Relaxed structures: Al4CO4

The amount of P in Al4CO4 was varied, by putting it in place of one Al atom (site 1 of 3) in cells of 36 and 18 atoms. In each cell the atoms and the lattice relaxed.

Al4CO4 (Cmc21), relaxed in HSEsol:
{"group": "Cmc2_1", "cell": {"a": 5.714, "b": 8.499, "c": 9.059}, "sites": [["Al", "4a", 0, 0.062, 0.9993], ["Al", "4a", 0, 0.3986, 0.9194], ["Al", "8b", 0.2286, 0.3363, 0.2087], ["C", "4a", 0, 0.1952, 0.8244], ["O", "4a", 0, 0.1963, 0.1537], ["O", "4a", 0, 0.4421, 0.2984], ["O", "8b", 0.2449, 0.0648, 0.5333]]}

P substituting for Al (site 1 of 3) in Al4CO4 (Cmc21), 6.25% P, relaxed in HSE06:
36
Lattice="5.8244 0 0 0 -8.3867 -0.1289 -2.9122 4.0562 -8.9783" pbc="T T T"
Al 2.912 3.53 -8.884
Al 2.912 0.724 -8.411
Al 0 -3.567 -8.28
C 0 -1.801 -7.476
O 2.912 -0.749 -7.504
C 2.912 2.346 -7.32
O 0 -5 -7.232
Al -1.605 -1.447 -6.519
Al 1.605 -1.447 -6.519
Al -1.354 2.571 -6.235
Al 1.354 2.571 -6.235
O 2.912 -2.638 -5.98
O 0 1.438 -5.546
O -1.603 -0.374 -5.073
O 1.603 -0.374 -5.073
O -1.502 -4.819 -4.86
O 1.502 -4.819 -4.86
Al 2.912 -3.727 -4.569
P 0 0.273 -4.19
Al 0 -5.01 -3.87
Al 2.912 -0.801 -3.923
C 0 -6.753 -3.018
C 2.912 -2.526 -3.025
O 0 -3.613 -2.825
O 2.912 0.474 -2.7
Al 1.6 -7.048 -1.965
Al 4.224 -7.048 -1.965
Al 1.333 -2.752 -1.982
Al 4.491 -2.752 -1.982
O 2.912 -5.848 -1.509
O 0 -1.643 -1.331
O 1.442 -7.88 -0.367
O 4.383 -7.88 -0.367
O 1.511 -3.626 -0.414
O 4.313 -3.626 -0.414
Al 2.912 -4.712 -0.1

P substituting for Al (site 1 of 3) in Al4CO4 (Cmc21), 6.25% P, relaxed in PBEsol:
36
Lattice="5.8545 0 0 0 -8.3727 -0.1286 -2.9273 4.0502 -9.0011" pbc="T T T"
Al 2.927 3.535 -8.898
Al 2.927 0.73 -8.435
Al 0 -3.556 -8.298
C 0 -1.79 -7.491
O 2.927 -0.759 -7.535
O 0 -4.997 -7.253
C 2.927 2.346 -7.338
Al -1.613 -1.45 -6.537
Al 1.613 -1.45 -6.537
Al -1.363 2.556 -6.252
Al 1.363 2.556 -6.252
O 2.927 -2.644 -5.995
O 0 1.43 -5.571
O -1.619 -0.36 -5.089
O 1.619 -0.36 -5.089
O -1.511 -4.822 -4.866
O 1.511 -4.822 -4.866
Al 2.927 -3.733 -4.572
P 0 0.244 -4.204
Al 0 -5.017 -3.881
Al 2.927 -0.803 -3.929
C 0 -6.763 -3.023
C 2.927 -2.526 -3.033
O 0 -3.605 -2.837
O 2.927 0.475 -2.704
Al 1.606 -7.029 -1.968
Al 4.248 -7.029 -1.968
Al 1.341 -2.74 -1.991
Al 4.514 -2.74 -1.991
O 2.927 -5.822 -1.516
O 0 -1.623 -1.342
O 1.449 -7.856 -0.359
O 4.405 -7.856 -0.359
O 1.52 -3.608 -0.412
O 4.334 -3.608 -0.412
Al 2.927 -4.694 -0.093

P substituting for Al (site 1 of 3) in Al4CO4 (Cmc21), 6.25% P, relaxed in r2SCAN:
36
Lattice="5.8317 0 0 0 -8.3711 -0.1282 -2.9158 4.0494 -8.9803" pbc="T T T"
Al 2.916 3.53 -8.884
Al 2.916 0.723 -8.408
Al 0 -3.56 -8.278
C 0 -1.795 -7.477
O 2.916 -0.757 -7.51
C 2.916 2.344 -7.321
O 0 -4.993 -7.234
Al -1.607 -1.455 -6.523
Al 1.607 -1.455 -6.523
Al -1.356 2.56 -6.238
Al 1.356 2.56 -6.238
O 2.916 -2.65 -5.988
O 0 1.429 -5.558
O -1.613 -0.378 -5.078
O 1.613 -0.378 -5.078
O -1.502 -4.816 -4.857
O 1.503 -4.816 -4.857
Al 2.916 -3.727 -4.566
P 0 0.259 -4.187
Al 0 -5.003 -3.868
Al 2.916 -0.798 -3.918
C 0 -6.744 -3.012
C 2.916 -2.522 -3.025
O 0 -3.603 -2.826
O 2.916 0.481 -2.702
Al 1.602 -7.024 -1.963
Al 4.23 -7.024 -1.963
Al 1.335 -2.74 -1.983
Al 4.497 -2.74 -1.983
O 2.916 -5.821 -1.511
O 0 -1.625 -1.337
O 1.445 -7.859 -0.364
O 4.387 -7.859 -0.364
O 1.512 -3.612 -0.412
O 4.32 -3.612 -0.412
Al 2.916 -4.694 -0.095

P substituting for Al (site 1 of 3) in Al4CO4 (Cmc21), 6.25% P, relaxed in r2SCAN+D3(BJ)-ATM:
36
Lattice="5.8267 0 0 0 -8.3326 -0.1259 -2.9134 4.033 -8.961" pbc="T T T"
Al 2.913 3.523 -8.86
Al 2.913 0.724 -8.39
Al 0 -3.541 -8.257
C 0 -1.782 -7.457
O 2.913 -0.758 -7.5
C 2.913 2.336 -7.303
O 0 -4.973 -7.218
Al -1.606 -1.449 -6.509
Al 1.606 -1.449 -6.509
Al -1.355 2.541 -6.224
Al 1.355 2.541 -6.224
O 2.913 -2.642 -5.975
O 0 1.414 -5.551
O -1.614 -0.367 -5.068
O 1.614 -0.367 -5.068
O -1.502 -4.799 -4.842
O 1.502 -4.799 -4.842
Al 2.913 -3.716 -4.552
P 0 0.241 -4.182
Al 0 -4.986 -3.858
Al 2.913 -0.793 -3.909
C 0 -6.724 -3.005
C 2.913 -2.51 -3.018
O 0 -3.587 -2.818
O 2.913 0.481 -2.694
Al 1.6 -6.988 -1.956
Al 4.227 -6.988 -1.956
Al 1.333 -2.72 -1.98
Al 4.493 -2.72 -1.98
O 2.913 -5.785 -1.51
O 0 -1.607 -1.337
O 1.444 -7.817 -0.358
O 4.383 -7.817 -0.358
O 1.511 -3.587 -0.409
O 4.316 -3.587 -0.409
Al 2.913 -4.666 -0.091

P substituting for Al (site 1 of 3) in Al4CO4 (Cmc21), 6.25% P, relaxed in HSEsol:
36
Lattice="5.8078 0 0 0 -8.3029 -0.1242 -2.9039 4.0202 -8.9431" pbc="T T T"
Al 2.904 3.51 -8.842
Al 2.904 0.728 -8.387
Al 0 -3.528 -8.24
O 2.904 -0.737 -7.476
C 0 -1.77 -7.436
C 2.904 2.331 -7.289
O 0 -4.954 -7.2
Al -1.601 -1.42 -6.489
Al 1.601 -1.42 -6.489
Al -1.349 2.532 -6.21
Al 1.349 2.532 -6.21
O 2.904 -2.596 -5.939
O 0 1.414 -5.531
O -1.604 -0.334 -5.052
O 1.604 -0.334 -5.052
O -1.497 -4.777 -4.837
O 1.497 -4.777 -4.837
Al 2.904 -3.699 -4.546
P 0 0.232 -4.188
Al 0 -4.975 -3.857
Al 2.904 -0.788 -3.907
C 0 -6.716 -3.011
C 2.904 -2.502 -3.012
O 0 -3.586 -2.808
O 2.904 0.467 -2.683
Al 1.595 -6.976 -1.953
Al 4.213 -6.976 -1.953
Al 1.327 -2.719 -1.977
Al 4.48 -2.719 -1.977
O 2.904 -5.782 -1.499
O 0 -1.622 -1.32
O 1.439 -7.793 -0.356
O 4.369 -7.793 -0.356
O 1.506 -3.585 -0.413
O 4.301 -3.585 -0.413
Al 2.904 -4.657 -0.095

P substituting for Al (site 1 of 3) in Al4CO4 (Cmc21), 12.5% P, relaxed in HSE06:
18
Lattice="2.9095 -3.6881 -0.2569 3.0847 3.8245 -0.0823 -0.507 0.1464 9.2946" pbc="T T T"
Al 3.093 3.418 -0.063
Al 3.141 0.655 0.624
O 3.174 -0.862 1.583
C 3.08 2.367 1.553
Al 1.617 -1.018 2.444
Al 1.642 2.191 2.871
O 1.805 0.483 3.451
O 2.286 -2.065 3.711
O 4.255 -0.424 4.282
P 2.456 -3.291 4.823
Al 2.406 -0.5 4.945
C 2.292 -2.156 6.18
O 2.442 0.676 6.27
Al 3.757 1.531 7.117
Al 1.13 1.374 7.306
O 2.41 2.6 7.725
O 4.001 0.807 8.748
O 1.081 0.556 8.923

P substituting for Al (site 1 of 3) in Al4CO4 (Cmc21), 12.5% P, relaxed in PBEsol:
18
Lattice="2.9244 -3.6964 -0.2535 3.0886 3.8229 -0.07 -0.4853 0.1581 9.283" pbc="T T T"
Al 3.083 3.43 -0.035
Al 3.134 0.66 0.638
O 3.172 -0.882 1.56
C 3.061 2.366 1.582
Al 1.617 -1.046 2.444
Al 1.604 2.174 2.891
O 1.832 0.455 3.463
O 2.388 -2.098 3.672
O 4.288 -0.433 4.291
P 2.513 -3.315 4.829
Al 2.448 -0.5 4.947
C 2.324 -2.147 6.162
O 2.471 0.691 6.27
Al 3.788 1.562 7.117
Al 1.146 1.397 7.298
O 2.425 2.636 7.719
O 4.031 0.841 8.757
O 1.095 0.576 8.919

P substituting for Al (site 1 of 3) in Al4CO4 (Cmc21), 12.5% P, relaxed in r2SCAN:
18
Lattice="2.9092 -3.6795 -0.254 3.0909 3.821 -0.0858 -0.5076 0.1376 9.3041" pbc="T T T"
Al 3.101 3.421 -0.063
Al 3.145 0.654 0.624
O 3.176 -0.866 1.583
C 3.085 2.367 1.551
Al 1.617 -1.023 2.446
Al 1.651 2.188 2.871
O 1.807 0.481 3.453
O 2.276 -2.069 3.718
O 4.252 -0.435 4.288
P 2.454 -3.294 4.839
Al 2.403 -0.504 4.948
C 2.295 -2.154 6.193
O 2.449 0.676 6.271
Al 3.764 1.531 7.123
Al 1.135 1.371 7.312
O 2.413 2.599 7.73
O 4.004 0.805 8.757
O 1.086 0.548 8.929

P substituting for Al (site 1 of 3) in Al4CO4 (Cmc21), 12.5% P, relaxed in r2SCAN+D3(BJ)-ATM:
18
Lattice="2.9031 -3.6649 -0.2518 3.0872 3.808 -0.0851 -0.5036 0.1356 9.279" pbc="T T T"
Al 3.096 3.416 -0.059
Al 3.138 0.654 0.625
O 3.168 -0.869 1.573
C 3.077 2.363 1.551
Al 1.614 -1.027 2.439
Al 1.644 2.178 2.867
O 1.809 0.473 3.445
O 2.282 -2.074 3.702
O 4.248 -0.439 4.28
P 2.455 -3.291 4.83
Al 2.401 -0.505 4.936
C 2.294 -2.146 6.177
O 2.449 0.675 6.255
Al 3.761 1.533 7.103
Al 1.135 1.371 7.292
O 2.41 2.601 7.706
O 4.001 0.814 8.737
O 1.088 0.548 8.906

P substituting for Al (site 1 of 3) in Al4CO4 (Cmc21), 12.5% P, relaxed in HSEsol:
18
Lattice="2.8996 -3.662 -0.2533 3.0722 3.7954 -0.076 -0.4931 0.1499 9.2366" pbc="T T T"
Al 3.074 3.404 -0.05
Al 3.121 0.652 0.626
O 3.154 -0.865 1.565
C 3.055 2.352 1.56
Al 1.609 -1.027 2.433
Al 1.613 2.166 2.868
O 1.809 0.464 3.438
O 2.328 -2.071 3.672
O 4.246 -0.42 4.262
P 2.467 -3.28 4.797
Al 2.413 -0.495 4.918
C 2.297 -2.137 6.137
O 2.444 0.681 6.234
Al 3.752 1.538 7.075
Al 1.136 1.378 7.262
O 2.406 2.601 7.68
O 3.992 0.819 8.701
O 1.086 0.56 8.869
